RbSnInBr4Cl2 (C2)

This crystal was derived from RbSnInCl6 (P312) by replacing 66.7% of the Cl by Br in an ordered pattern.

Structure relaxed by PBEsol in our DFT code. Also run on that structure: G0W0@r2SCAN (VASP). Relaxed separately: the machine-learned potential PET-MAD-S 1.6.

Computing times, on virtual CPUs of a shared AMD EPYC server
Method | k-points | One run
PBEsol (our DFT code) | 4×4×4 | 57 s on 1 CPU
r2SCAN (our DFT code) | 4×4×4 | 52 s on 1 CPU
HISS (our DFT code) | 3×3×3 | 73 s on 2 CPUs
HSE06 (our DFT code) | 3×3×3 | 71 s on 2 CPUs
G0W0@r2SCAN (VASP) | 2×2×2 | not given
evGW0@r2SCAN (VASP) | 2×2×2 | not given
PET-MAD-S 1.6 | n/a | under 1 s on 1 CPU
One run is the wall time to compute the 9-atom cell from scratch, at fixed geometry with those k-points, plus any analysis of its bands, orbitals and charges, which differs between methods. Semilocal runs correct the energies, forces and stresses of HISS (our DFT code) and HSE06 (our DFT code) for a coarse k-mesh, and a single run's time leaves them out.

The G0W0@r2SCAN gap is rough, as its basis and k-mesh aren't fully converged. The formation energy's elemental references include the Br2 molecule.

Monoclinic, C2 (No. 5), with a = 7.118 Å, b = 12.752 Å, c = 7.235 Å, β = 92.8°
Cl 4c (0.191, 0.1743, 0.308)
Br 4c (0.115, 0.5129, 0.274), 4c (0.146, 0.8063, 0.274)
Rb 2a (0, 0.0177, 0)
In 2b (0, 0.6642, 1/2)
Sn 2b (0, 0.3311, 1/2)

Rb has 4 Br at 3.46 to 3.47 and 2 Cl at 3.24 Å; In has 4 Br at 2.68 and 2 Cl at 2.55 Å; Sn has 4 Br at 2.96 to 2.97 and 2 Cl at 2.82 Å.

Property | Method and value
Band gap (eV) | PBEsol gives 2.07, G0W0@r2SCAN gives 4.11
Formation energy (eV/atom) | PBEsol gives −1.223, PET-MAD-S 1.6 gives −1.370
Volume per atom (Å³) | PBEsol gives 36.44, PET-MAD-S 1.6 gives 37.26
Harmonic-mean electron mass (m_e) | PBEsol gives 0.918
Mean electronic permittivity | PBEsol gives 3.42

In PBEsol the gap is indirect; the valence edge is mainly Br p and Sn s; the conduction edge is mainly In s and Br p. The self-consistent evGW0@r2SCAN in the program VASP gives a band gap of 4.30 eV.

At 0 K, PBEsol finds a vibration that is very soft or unstable.